Relaxed structures: Li2WO4

In Li2WO4, a fraction x of the Li atoms was replaced by Na. Every composition used one cell of 42 atoms with 12 of these sites, and the atoms and the lattice relaxed.

Li2WO4 (R-3), relaxed in r2SCAN:
{"group": "R-3", "cell": {"a": 14.335, "c": 9.555}, "sites": [["Li", "18f", 0.0191, 0.8079, 0.4135], ["Li", "18f", 0.0241, 0.8092, 0.085], ["O", "18f", 0.0008, 0.6721, 0.7477], ["O", "18f", 0.0883, 0.8741, 0.5943], ["O", "18f", 0.0913, 0.8747, 0.9034], ["O", "18f", 0.098, 0.8906, 0.2495], ["W", "18f", 0.0202, 0.8045, 0.7493]]}

Li2WO4 (R-3), relaxed in PBEsol:
{"group": "R-3", "cell": {"a": 14.357, "c": 9.572}, "sites": [["Li", "18f", 0.0195, 0.808, 0.4136], ["Li", "18f", 0.0243, 0.8092, 0.0849], ["O", "18f", 0.0008, 0.6722, 0.7478], ["O", "18f", 0.0886, 0.8743, 0.5944], ["O", "18f", 0.0915, 0.8749, 0.9035], ["O", "18f", 0.098, 0.891, 0.2494], ["W", "18f", 0.0205, 0.8048, 0.7495]]}

Na2Li4W3O12 (P-1), relaxed in PBEsol:
{"group": "P-1", "cell": {"a": 9.142, "b": 9.153, "c": 9.32, "alpha": 106.96, "beta": 108.19, "gamma": 108.34}, "sites": [["Li", "2i", 0.1055, 0.2759, 0.8689], ["Li", "2i", 0.1191, 0.8933, 0.7212], ["Li", "2i", 0.3945, 0.7939, 0.5608], ["Li", "2i", 0.4324, 0.6098, 0.1981], ["Na", "2i", 0.2009, 0.4383, 0.6061], ["Na", "2i", 0.2797, 0.8776, 0.1153], ["O", "2i", 0.008, 0.6712, 0.9895], ["O", "2i", 0.0194, 0.9741, 0.3245], ["O", "2i", 0.0313, 0.3423, 0.3341], ["O", "2i", 0.06, 0.4175, 0.7614], ["O", "2i", 0.2414, 0.9082, 0.5794], ["O", "2i", 0.2872, 0.6179, 0.3195], ["O", "2i", 0.291, 0.0188, 0.9524], ["O", "2i", 0.3185, 0.2604, 0.634], ["O", "2i", 0.3415, 0.3687, 0.0443], ["O", "2i", 0.3717, 0.0487, 0.3815], ["O", "2i", 0.4188, 0.7085, 0.736], ["O", "2i", 0.4251, 0.7325, 0.058], ["W", "2i", 0.0642, 0.4689, 0.2229], ["W", "2i", 0.2341, 0.0478, 0.4804], ["W", "2i", 0.4481, 0.2359, 0.0513]]}

Na2WO4 (R-3), relaxed in r2SCAN:
{"group": "R-3", "cell": {"a": 15.743, "c": 10.677}, "sites": [["Na", "18f", 0.025, 0.8067, 0.4175], ["Na", "18f", 0.0302, 0.8186, 0.0863], ["O", "18f", 0.0086, 0.6551, 0.4229], ["O", "18f", 0.0829, 0.8733, 0.8875], ["O", "18f", 0.0907, 0.8687, 0.6122], ["O", "18f", 0.096, 0.2114, 0.2578], ["W", "18f", 0.0245, 0.8054, 0.7495]]}

Na2WO4 (R-3), relaxed in PBEsol:
{"group": "R-3", "cell": {"a": 15.849, "c": 10.712}, "sites": [["Na", "18f", 0.0229, 0.8067, 0.4174], ["Na", "18f", 0.025, 0.8149, 0.0857], ["O", "18f", 0.0095, 0.6874, 0.7535], ["O", "18f", 0.0795, 0.8712, 0.8879], ["O", "18f", 0.0855, 0.8691, 0.613], ["O", "18f", 0.0997, 0.2128, 0.2552], ["W", "18f", 0.0206, 0.8047, 0.7498]]}
